Relaxed structures: SrSi2

In SrSi2, one Si atom in 16 was replaced by Al or Ge. All runs used one cell of 24 atoms, in which the atoms and the lattice relaxed.

Al substituting for Si in SrSi2 (P4332), 1 in 16, relaxed in r2SCAN (VASP):
{"group": "R3", "cell": {"a": 9.297, "c": 22.665}, "sites": [["Al", "3a", 0, 0, 0.5858], ["Si", "3a", 0, 0, 0.0862], ["Si", "3a", 0, 0, 0.29], ["Si", "3a", 0, 0, 0.7876], ["Si", "9b", 0.0473, 0.6072, 0.2365], ["Si", "9b", 0.0533, 0.6047, 0.737], ["Si", "9b", 0.1138, 0.7243, 0.4711], ["Si", "9b", 0.1187, 0.7336, 0.9716], ["Sr", "3a", 0, 0, 0.436], ["Sr", "3a", 0, 0, 0.9365], ["Sr", "9b", 0.0005, 0.2511, 0.6883], ["Sr", "9b", 0.0022, 0.253, 0.1882]]}

Al substituting for Si in SrSi2 (P4332), 1 in 16, relaxed in PBE (VASP):
{"group": "R3", "cell": {"a": 9.327, "c": 22.734}, "sites": [["Al", "3a", 0, 0, 0.5861], ["Si", "3a", 0, 0, 0.0866], ["Si", "3a", 0, 0, 0.2897], ["Si", "3a", 0, 0, 0.7872], ["Si", "9b", 0.0467, 0.6062, 0.2366], ["Si", "9b", 0.0528, 0.6037, 0.7371], ["Si", "9b", 0.1142, 0.7252, 0.471], ["Si", "9b", 0.1193, 0.7346, 0.9715], ["Sr", "3a", 0, 0, 0.4359], ["Sr", "3a", 0, 0, 0.9365], ["Sr", "9b", 0.0007, 0.2511, 0.6882], ["Sr", "9b", 0.0024, 0.2532, 0.1882]]}

Ge substituting for Si in SrSi2 (P4332), 1 in 16, relaxed in r2SCAN (VASP):
{"group": "R3", "cell": {"a": 9.28, "c": 22.677}, "sites": [["Ge", "3a", 0, 0, 0.5874], ["Si", "3a", 0, 0, 0.086], ["Si", "3a", 0, 0, 0.2894], ["Si", "3a", 0, 0, 0.7885], ["Si", "9b", 0.0455, 0.6022, 0.2364], ["Si", "9b", 0.0523, 0.6041, 0.7368], ["Si", "9b", 0.1147, 0.7277, 0.4706], ["Si", "9b", 0.1157, 0.729, 0.9714], ["Sr", "3a", 0, 0, 0.438], ["Sr", "3a", 0, 0, 0.9382], ["Sr", "9b", 0.0002, 0.2504, 0.1879], ["Sr", "9b", 0.0011, 0.2513, 0.6878]]}

Ge substituting for Si in SrSi2 (P4332), 1 in 16, relaxed in PBE (VASP):
{"group": "R3", "cell": {"a": 9.313, "c": 22.757}, "sites": [["Ge", "3a", 0, 0, 0.5875], ["Si", "3a", 0, 0, 0.0864], ["Si", "3a", 0, 0, 0.2891], ["Si", "3a", 0, 0, 0.788], ["Si", "9b", 0.0443, 0.6012, 0.2364], ["Si", "9b", 0.052, 0.6031, 0.7369], ["Si", "9b", 0.1151, 0.7284, 0.4704], ["Si", "9b", 0.1162, 0.7301, 0.9714], ["Sr", "3a", 0, 0, 0.4376], ["Sr", "3a", 0, 0, 0.9382], ["Sr", "9b", 0, 0.2504, 0.1879], ["Sr", "9b", 0.0014, 0.2517, 0.6879]]}
